Relaxed structures: CsRbY2Se4

Films of CsRbY2Se4 with (11-20) faces were cut to different thicknesses. Each has the bulk's composition, and bare surfaces. The in-plane lattice was held at the bulk's, and all atoms relaxed.

CsRbY2Se4 (P-6m2), relaxed in HSE06:
{"group": "P-6m2", "cell": {"a": 4.231, "c": 16.292}, "sites": [["Cs", "1e", "2/3", "1/3", 0], ["Rb", "1b", 0, 0, 0.5], ["Se", "2g", 0, 0, 0.1607], ["Se", "2i", "2/3", "1/3", 0.3512], ["Y", "2h", "1/3", "2/3", 0.256]]}

The (11-20) surface of CsRbY2Se4 (P-6m2), 4.2 Å film, relaxed in HSE06:
16
Lattice="16.2925 0 0 0 7.3288 0 0 0 15.088" pbc="T T F"
Cs 0 3.324 6.038
Rb 8.146 1.692 6.295
Se 2.476 0.675 6.36
Se 13.817 0.675 6.36
Se 5.742 4.168 6.372
Se 10.551 4.168 6.372
Y 4.103 6.086 7.414
Y 12.189 6.086 7.414
Y 4.103 2.421 7.674
Y 12.189 2.421 7.674
Se 5.742 0.504 8.716
Se 10.551 0.504 8.716
Se 2.476 4.34 8.728
Se 13.817 4.34 8.728
Rb 8.146 5.356 8.793
Cs 0 6.988 9.05

The (11-20) surface of CsRbY2Se4 (P-6m2), 4.2 Å film, relaxed in PBEsol:
16
Lattice="16.0708 0 0 0 7.2318 0 0 0 15.088" pbc="T T F"
Cs 0 3.322 6.086
Rb 8.035 1.618 6.312
Se 2.412 0.687 6.373
Se 13.659 0.687 6.373
Se 5.689 4.095 6.382
Se 10.382 4.095 6.382
Y 4.047 6.006 7.39
Y 12.024 6.006 7.39
Y 4.047 2.39 7.698
Y 12.024 2.39 7.698
Se 5.689 0.479 8.706
Se 10.382 0.479 8.706
Se 2.412 4.303 8.715
Se 13.659 4.303 8.715
Rb 8.035 5.234 8.776
Cs 0 6.938 9.002

The (11-20) surface of CsRbY2Se4 (P-6m2), 4.2 Å film, relaxed in r2SCAN:
16
Lattice="16.3093 0 0 0 7.328 0 0 0 15.088" pbc="T T F"
Cs 0 3.366 6.038
Rb 8.155 1.664 6.292
Se 2.474 0.676 6.357
Se 13.835 0.676 6.357
Se 5.753 4.161 6.372
Se 10.556 4.161 6.372
Y 4.108 6.082 7.411
Y 12.202 6.082 7.411
Y 4.108 2.418 7.677
Y 12.202 2.418 7.677
Se 5.753 0.497 8.716
Se 10.556 0.497 8.716
Se 2.474 4.34 8.731
Se 13.835 4.34 8.731
Rb 8.155 5.328 8.796
Cs 0 7.03 9.05

The (11-20) surface of CsRbY2Se4 (P-6m2), 6.3 Å film, relaxed in HSE06:
24
Lattice="16.2925 0 0 0 7.3288 0 0 0 17.1761" pbc="T T F"
Cs 0 3.213 5.847
Rb 8.146 1.708 6.048
Se 2.741 1.026 6.401
Se 13.552 1.026 6.401
Se 5.569 3.844 6.43
Se 10.724 3.844 6.43
Y 4.152 6.1 6.825
Y 12.141 6.1 6.825
Cs 0 0.036 8.588
Se 5.861 0.096 8.588
Se 10.431 0.096 8.588
Y 4.143 2.439 8.588
Y 12.15 2.439 8.588
Se 2.436 4.785 8.588
Se 13.857 4.785 8.588
Rb 8.146 4.89 8.588
Y 4.152 6.1 10.351
Y 12.141 6.1 10.351
Se 5.569 3.844 10.746
Se 10.724 3.844 10.746
Se 2.741 1.026 10.775
Se 13.552 1.026 10.775
Rb 8.146 1.708 11.128
Cs 0 3.213 11.329

The (11-20) surface of CsRbY2Se4 (P-6m2), 6.3 Å film, relaxed in PBEsol:
24
Lattice="16.0708 0 0 0 7.2318 0 0 0 17.1761" pbc="T T F"
Cs 0 3.23 5.961
Rb 8.035 1.626 6.123
Se 2.684 1.034 6.432
Se 13.386 1.034 6.432
Se 5.506 3.773 6.456
Se 10.565 3.773 6.456
Y 4.092 6.019 6.834
Y 11.979 6.019 6.834
Cs 0 0.064 8.588
Se 5.8 0.085 8.588
Se 10.271 0.085 8.588
Y 4.085 2.406 8.588
Y 11.986 2.406 8.588
Se 2.377 4.73 8.588
Se 13.693 4.73 8.588
Rb 8.035 4.798 8.588
Y 4.092 6.019 10.342
Y 11.979 6.019 10.342
Se 2.684 1.034 10.744
Se 13.386 1.034 10.744
Se 5.506 3.773 10.72
Se 10.565 3.773 10.72
Rb 8.035 1.626 11.053
Cs 0 3.23 11.215

The (11-20) surface of CsRbY2Se4 (P-6m2), 6.3 Å film, relaxed in r2SCAN:
24
Lattice="16.3093 0 0 0 7.328 0 0 0 17.1761" pbc="T T F"
Cs 0 3.27 5.901
Rb 8.155 1.659 6.087
Se 2.744 1.03 6.403
Se 13.566 1.03 6.403
Se 5.586 3.838 6.435
Se 10.723 3.838 6.435
Y 4.159 6.097 6.82
Y 12.15 6.097 6.82
Cs 0 0.064 8.588
Se 5.876 0.091 8.588
Se 10.433 0.091 8.588
Y 4.152 2.437 8.588
Y 12.157 2.437 8.588
Se 2.435 4.785 8.588
Se 13.874 4.785 8.588
Rb 8.155 4.87 8.588
Y 4.159 6.097 10.356
Y 12.15 6.097 10.356
Se 5.586 3.838 10.741
Se 10.723 3.838 10.741
Se 2.744 1.03 10.773
Se 13.566 1.03 10.773
Rb 8.155 1.659 11.089
Cs 0 3.27 11.276

The (11-20) surface of CsRbY2Se4 (P-6m2), 8.4 Å film, relaxed in HSE06:
32
Lattice="16.2925 0 0 0 7.3288 0 0 0 19.2641" pbc="T T F"
Cs 0 3.265 5.85
Rb 8.146 1.636 6.106
Se 2.747 0.984 6.311
Se 13.546 0.984 6.311
Se 5.582 3.891 6.338
Se 10.711 3.891 6.338
Y 4.165 6.104 7.023
Y 12.127 6.104 7.023
Y 4.151 2.439 8.285
Y 12.141 2.439 8.285
Cs 0 7.245 8.35
Rb 8.146 4.988 8.364
Se 5.803 0.117 8.709
Se 10.489 0.117 8.709
Se 2.522 4.77 8.709
Se 13.771 4.77 8.709
Se 2.522 1.105 10.555
Se 13.771 1.105 10.555
Se 5.803 3.782 10.555
Se 10.489 3.782 10.555
Rb 8.146 1.323 10.9
Cs 0 3.581 10.915
Y 4.151 6.103 10.979
Y 12.141 6.103 10.979
Y 4.165 2.44 12.241
Y 12.127 2.44 12.241
Se 5.582 0.227 12.926
Se 10.711 0.227 12.926
Se 2.747 4.649 12.953
Se 13.546 4.649 12.953
Rb 8.146 5.3 13.158
Cs 0 6.93 13.414

The (11-20) surface of CsRbY2Se4 (P-6m2), 8.4 Å film, relaxed in PBEsol:
32
Lattice="16.0708 0 0 0 7.2318 0 0 0 19.2641" pbc="T T F"
Cs 0 3.291 6.017
Rb 8.035 1.556 6.213
Se 2.683 0.991 6.365
Se 13.388 0.991 6.365
Se 5.525 3.818 6.384
Se 10.546 3.818 6.384
Y 4.107 6.023 7.03
Y 11.964 6.023 7.03
Y 4.094 2.406 8.322
Y 11.977 2.406 8.322
Rb 8.035 4.899 8.381
Cs 0 7.171 8.374
Se 5.738 0.098 8.725
Se 10.333 0.098 8.725
Se 2.467 4.721 8.72
Se 13.604 4.721 8.72
Se 2.467 1.105 10.545
Se 13.604 1.105 10.545
Se 5.738 3.714 10.539
Se 10.333 3.714 10.539
Rb 8.035 1.283 10.883
Cs 0 3.555 10.891
Y 4.094 6.022 10.942
Y 11.977 6.022 10.942
Y 4.107 2.407 12.234
Y 11.964 2.407 12.234
Se 5.525 0.202 12.88
Se 10.546 0.202 12.88
Se 2.683 4.607 12.899
Se 13.388 4.607 12.899
Rb 8.035 5.172 13.051
Cs 0 6.907 13.247

The (11-20) surface of CsRbY2Se4 (P-6m2), 8.4 Å film, relaxed in r2SCAN:
32
Lattice="16.3093 0 0 0 7.328 0 0 0 19.2641" pbc="T T F"
Cs 0 3.33 5.926
Rb 8.155 1.59 6.146
Se 2.746 0.99 6.317
Se 13.563 0.99 6.317
Se 5.603 3.882 6.344
Se 10.706 3.882 6.344
Y 4.175 6.102 7.007
Y 12.135 6.102 7.007
Y 4.161 2.437 8.285
Y 12.148 2.437 8.285
Rb 8.155 4.97 8.374
Cs 0 7.264 8.358
Se 5.817 0.11 8.701
Se 10.492 0.11 8.701
Se 2.525 4.771 8.696
Se 13.784 4.771 8.696
Se 2.525 1.107 10.568
Se 13.784 1.107 10.568
Se 5.817 3.774 10.563
Se 10.492 3.774 10.563
Rb 8.155 1.306 10.89
Cs 0 3.6 10.906
Y 4.161 6.101 10.979
Y 12.148 6.101 10.979
Y 4.175 2.438 12.257
Y 12.135 2.438 12.257
Se 5.603 0.218 12.92
Se 10.706 0.218 12.92
Se 2.746 4.654 12.947
Se 13.563 4.654 12.947
Rb 8.155 5.254 13.118
Cs 0 6.994 13.338

The (11-20) surface of CsRbY2Se4 (P-6m2), 10.4 Å film, relaxed in HSE06:
40
Lattice="16.2925 0 0 0 7.3288 0 0 0 21.3522" pbc="T T F"
Cs 0 3.229 5.749
Rb 8.146 1.662 5.997
Se 2.732 1.019 6.353
Se 13.56 1.019 6.353
Se 5.594 3.858 6.377
Se 10.698 3.858 6.377
Y 4.167 6.106 6.883
Y 12.126 6.106 6.883
Cs 0 0.009 8.443
Y 4.158 2.442 8.443
Y 12.134 2.442 8.443
Rb 8.146 4.889 8.466
Se 5.816 0.065 8.617
Se 10.477 0.065 8.617
Se 2.516 4.825 8.618
Se 13.776 4.825 8.618
Se 2.67 1.206 10.676
Se 13.623 1.206 10.676
Rb 8.146 1.369 10.676
Cs 0 3.52 10.676
Se 5.664 3.676 10.676
Se 10.628 3.676 10.676
Y 4.164 6.106 10.676
Y 12.128 6.106 10.676
Se 5.816 0.065 12.735
Se 10.477 0.065 12.735
Se 2.516 4.825 12.735
Se 13.776 4.825 12.735
Cs 0 0.009 12.909
Y 4.158 2.442 12.909
Y 12.134 2.442 12.909
Rb 8.146 4.889 12.886
Y 4.167 6.106 14.47
Y 12.126 6.106 14.47
Se 2.732 1.019 14.999
Se 13.56 1.019 14.999
Se 5.594 3.858 14.975
Se 10.698 3.858 14.975
Rb 8.146 1.662 15.355
Cs 0 3.229 15.603

The (11-20) surface of CsRbY2Se4 (P-6m2), 10.4 Å film, relaxed in PBEsol:
40
Lattice="16.0708 0 0 0 7.2318 0 0 0 21.3522" pbc="T T F"
Cs 0 3.266 5.936
Rb 8.035 1.574 6.126
Se 2.671 1.023 6.418
Se 13.4 1.023 6.418
Se 5.535 3.789 6.434
Se 10.536 3.789 6.434
Y 4.107 6.024 6.912
Y 11.964 6.024 6.912
Cs 0 0.027 8.492
Y 4.1 2.409 8.474
Y 11.971 2.409 8.474
Rb 8.035 4.806 8.504
Se 5.752 0.055 8.645
Se 10.319 0.055 8.645
Se 2.46 4.767 8.645
Se 13.611 4.767 8.645
Se 2.612 1.197 10.676
Se 13.459 1.197 10.676
Rb 8.035 1.341 10.676
Cs 0 3.479 10.676
Se 5.604 3.619 10.676
Se 10.467 3.619 10.676
Y 4.105 6.024 10.676
Y 11.965 6.024 10.676
Se 5.752 0.055 12.707
Se 10.319 0.055 12.707
Se 2.46 4.767 12.707
Se 13.611 4.767 12.707
Rb 8.035 4.806 12.849
Cs 0 0.027 12.86
Y 4.1 2.409 12.878
Y 11.971 2.409 12.878
Y 4.107 6.024 14.44
Y 11.964 6.024 14.44
Se 2.671 1.023 14.934
Se 13.4 1.023 14.934
Se 5.535 3.789 14.918
Se 10.536 3.789 14.918
Rb 8.035 1.574 15.226
Cs 0 3.266 15.416

The (11-20) surface of CsRbY2Se4 (P-6m2), 10.4 Å film, relaxed in r2SCAN:
40
Lattice="16.3093 0 0 0 7.328 0 0 0 21.3522" pbc="T T F"
Cs 0 3.305 5.838
Rb 8.155 1.609 6.047
Se 2.731 1.023 6.36
Se 13.578 1.023 6.36
Se 5.615 3.852 6.382
Se 10.694 3.852 6.382
Y 4.176 6.104 6.871
Y 12.133 6.104 6.871
Y 4.169 2.44 8.438
Y 12.141 2.44 8.438
Cs 0 0.025 8.462
Rb 8.155 4.873 8.479
Se 5.831 0.059 8.613
Se 10.479 0.059 8.613
Se 2.52 4.825 8.612
Se 13.789 4.825 8.612
Se 2.678 1.205 10.676
Se 13.631 1.205 10.676
Rb 8.155 1.363 10.676
Cs 0 3.522 10.676
Se 5.679 3.675 10.676
Se 10.63 3.675 10.676
Y 4.174 6.103 10.676
Y 12.135 6.103 10.676
Se 5.831 0.059 12.739
Se 10.479 0.059 12.739
Se 2.52 4.825 12.74
Se 13.789 4.825 12.74
Cs 0 0.025 12.89
Y 4.169 2.44 12.915
Y 12.141 2.44 12.915
Rb 8.155 4.873 12.873
Y 4.176 6.104 14.481
Y 12.133 6.104 14.481
Se 2.731 1.023 14.992
Se 13.578 1.023 14.992
Se 5.615 3.852 14.97
Se 10.694 3.852 14.97
Rb 8.155 1.609 15.305
Cs 0 3.305 15.514
